Relaxed structures: In3PSb2

One point defect at a time was put into In3PSb2: P vacancy; In vacancy (next to 2 P and 2 Sb); P-on-Sb antisite. The perfect cell has 30 atoms. Its lattice was held, and the atoms relaxed.

In3PSb2 (Cm), relaxed in PBEsol (VASP):
{"group": "Cm", "cell": {"a": 7.71, "b": 13.382, "c": 4.458, "beta": 125.33}, "sites": [["In", "2a", 0.4708, 0.5, 0.9705], ["In", "4b", 0.0157, 0.3461, 0.0157], ["P", "2a", 0.2539, 0.5, 0.2539], ["Sb", "4b", 0.2469, 0.1656, 0.2471]]}

In3PSb2 (Cm), relaxed in r2SCAN (VASP):
{"group": "Cm", "cell": {"a": 7.75, "b": 13.447, "c": 4.482, "beta": 125.33}, "sites": [["In", "2a", 0.4712, 0.5, 0.9707], ["In", "4b", 0.015, 0.3459, 0.0152], ["P", "2a", 0.2533, 0.5, 0.253], ["Sb", "4b", 0.2477, 0.1654, 0.248]]}

A neutral P vacancy in In3PSb2 (Cm), 30-atom cell, spin-polarized, relaxed in PBEsol (VASP):
29
Lattice="-6.687 6.691 -3.1451 -6.687 -6.691 -3.1451 -8.916 0 6.2903" pbc="T T T"
In -13.374 0 -6.132
P -11.174 0 -4.717
In -11.07 -2.102 -3.261
In -11.07 2.102 -3.261
Sb -4.303 -2.181 -1.673
Sb -4.303 2.181 -1.673
Sb -13.34 -2.29 -1.576
Sb -13.34 2.29 -1.576
Sb -8.917 -2.162 -1.442
Sb -8.917 2.162 -1.442
In -8.955 -4.648 -0.079
In -8.955 4.648 -0.079
In -13.352 -4.642 0.024
In -13.729 0 0.009
In -13.352 4.642 0.024
In -4.458 0 0.143
In -17.899 0 0.2
In -8.954 0 0.464
Sb -15.711 -4.484 1.548
P -2.224 0 1.545
Sb -15.711 4.484 1.548
P -15.713 0 1.633
P -6.626 0 1.631
Sb -11.117 -4.382 1.681
Sb -11.117 4.382 1.681
In -11.049 -1.648 2.712
In -11.049 1.648 2.712
In -15.598 -2.097 3.118
In -15.598 2.097 3.118

A neutral P vacancy in In3PSb2 (Cm), 30-atom cell, spin-polarized, relaxed in r2SCAN (VASP):
29
Lattice="-6.7226 6.7236 -3.1616 -6.7226 -6.7236 -3.1616 -8.9634 0 6.3233" pbc="T T T"
In -13.441 0 -6.152
P -11.23 0 -4.736
In -11.127 -2.112 -3.278
In -11.127 2.112 -3.278
Sb -4.338 -2.185 -1.666
Sb -4.338 2.185 -1.666
Sb -13.415 -2.301 -1.596
Sb -13.415 2.301 -1.596
Sb -8.965 -2.159 -1.46
Sb -8.965 2.159 -1.46
In -8.995 -4.655 -0.1
In -13.897 0 -0.058
In -8.995 4.655 -0.1
In -13.418 -4.663 0.017
In -13.418 4.663 0.017
In -18.007 0 0.192
In -4.479 0 0.156
In -9.02 0 0.48
Sb -15.76 -4.504 1.579
P -15.813 0 1.639
P -6.667 0 1.639
P -2.231 0 1.558
Sb -15.76 4.504 1.579
Sb -11.167 -4.423 1.667
Sb -11.167 4.423 1.667
In -11.086 -1.71 2.773
In -11.086 1.71 2.773
In -15.677 -2.104 3.136
In -15.677 2.104 3.136

A neutral In vacancy (next to 2 P and 2 Sb) in In3PSb2 (Cm), 30-atom cell, relaxed in PBEsol (VASP):
29
Lattice="-6.687 6.691 -3.1451 -6.687 -6.691 -3.1451 -8.916 0 6.2903" pbc="T T T"
P -11.233 0 -4.937
In -11.132 -1.979 -3.341
In -11.132 1.979 -3.341
Sb -13.401 -2.231 -1.599
Sb -8.934 -2.242 -1.587
Sb -4.435 -2.216 -1.579
Sb -13.401 2.231 -1.599
Sb -8.934 2.242 -1.587
Sb -4.435 2.216 -1.579
In -8.951 -4.716 -0.189
In -8.951 4.716 -0.189
In -13.47 -4.612 -0.01
In -13.47 4.612 -0.01
In -13.372 0 0.154
In -8.904 0 0.174
In -4.5 0 0.25
In -17.819 0 0.299
P -2.208 0 1.362
P -11.152 0 1.529
Sb -11.131 -4.486 1.613
P -15.56 0 1.594
P -6.722 0 1.599
Sb -11.131 4.486 1.613
Sb -15.608 -4.984 1.845
Sb -15.608 4.984 1.845
In -15.578 -2.212 3.007
In -15.578 2.212 3.007
In -10.997 -2.045 3.096
In -10.997 2.045 3.096

A neutral In vacancy (next to 2 P and 2 Sb) in In3PSb2 (Cm), 30-atom cell, relaxed in r2SCAN (VASP):
29
Lattice="-6.7226 6.7236 -3.1616 -6.7226 -6.7236 -3.1616 -8.9634 0 6.3233" pbc="T T T"
P -11.237 0 -4.903
In -11.18 -2.001 -3.349
In -11.18 2.001 -3.349
Sb -8.974 -2.253 -1.579
Sb -13.467 -2.232 -1.605
Sb -4.463 -2.231 -1.577
Sb -13.467 2.232 -1.605
Sb -4.463 2.231 -1.577
Sb -8.974 2.253 -1.579
In -8.999 -4.728 -0.174
In -8.999 4.728 -0.174
In -13.519 -4.634 -0.038
In -13.519 4.634 -0.038
In -13.441 0 0.16
In -8.954 0 0.172
In -4.531 0 0.231
In -17.903 0 0.29
P -2.277 0 1.428
P -11.214 0 1.537
Sb -11.198 -4.507 1.628
P -15.639 0 1.603
P -6.76 0 1.595
Sb -11.198 4.507 1.628
Sb -15.693 -4.934 1.786
Sb -15.693 4.934 1.786
In -15.66 -2.212 3.037
In -15.66 2.212 3.037
In -11.09 -2.056 3.092
In -11.09 2.056 3.092

A neutral P-on-Sb antisite in In3PSb2 (Cm), 30-atom cell, relaxed in PBEsol (VASP):
30
Lattice="-6.687 6.691 -3.1451 -6.687 -6.691 -3.1451 -8.916 0 6.2903" pbc="T T T"
In -13.426 0.021 -6.098
P -11.142 0.033 -4.8
P -15.629 0.017 -4.669
In -11.109 -2.018 -3.27
In -11.205 2.079 -3.27
Sb -4.451 -2.216 -1.617
Sb -8.942 2.211 -1.58
Sb -13.326 -2.234 -1.544
Sb -8.929 -2.224 -1.504
Sb -13.428 2.221 -1.546
Sb -4.434 2.22 -1.542
In -13.371 4.635 -0.082
In -8.905 4.597 -0.077
In -13.199 -4.619 0.006
In -9.076 -4.622 0.026
In -17.836 0.135 0.063
In -13.371 -0.004 0.185
In -8.893 0.026 0.207
In -4.436 -0.019 0.182
P -15.636 0.026 1.519
Sb -15.546 -4.47 1.577
P -11.144 -4.5 1.584
P -11.137 -0.067 1.555
P -6.643 0.028 1.589
Sb -15.642 4.477 1.573
Sb -11.141 4.479 1.612
In -11.143 -2.252 2.93
In -15.649 -2.051 3.03
In -15.589 2.072 3.047
In -11.116 2.018 3.053

A neutral P-on-Sb antisite in In3PSb2 (Cm), 30-atom cell, relaxed in r2SCAN (VASP):
30
Lattice="-6.7226 6.7236 -3.1616 -6.7226 -6.7236 -3.1616 -8.9634 0 6.3233" pbc="T T T"
In -13.496 0.021 -6.131
P -11.203 0.032 -4.818
P -15.714 0.018 -4.694
In -11.171 -2.033 -3.277
In -11.262 2.092 -3.281
Sb -13.4 -2.245 -1.555
Sb -4.475 -2.226 -1.628
Sb -13.501 2.229 -1.557
Sb -8.988 2.22 -1.591
Sb -4.458 2.229 -1.558
Sb -8.976 -2.235 -1.52
In -8.952 4.618 -0.074
In -13.44 4.655 -0.079
In -13.273 -4.642 0.011
In -9.121 -4.642 0.03
In -17.932 0.133 0.063
In -13.443 -0.005 0.182
In -8.942 0.023 0.203
In -4.461 -0.018 0.178
P -15.72 0.026 1.53
Sb -15.629 -4.495 1.582
P -11.204 -4.522 1.59
P -11.198 -0.063 1.564
P -6.679 0.026 1.598
Sb -15.72 4.501 1.575
Sb -11.199 4.507 1.611
In -11.201 -2.259 2.956
In -15.728 -2.065 3.051
In -11.175 2.035 3.072
In -15.674 2.086 3.065
